Relaxed structures: VCrIr6

In VCrIr6, every V atom was replaced by Nb or Ta. Each began in the structure of VCrIr6, and the atoms and the lattice relaxed within its symmetry.

NbCrIr6 (P4/mmm), spin-polarized, relaxed in PBEsol (VASP):
{"group": "P4/mmm", "cell": {"a": 5.431, "c": 3.825}, "sites": [["Cr", "1c", 0.5, 0.5, 0], ["Ir", "2f", 0, 0.5, 0], ["Ir", "4k", 0.2555, 0.2555, 0.5], ["Nb", "1a", 0, 0, 0]]}
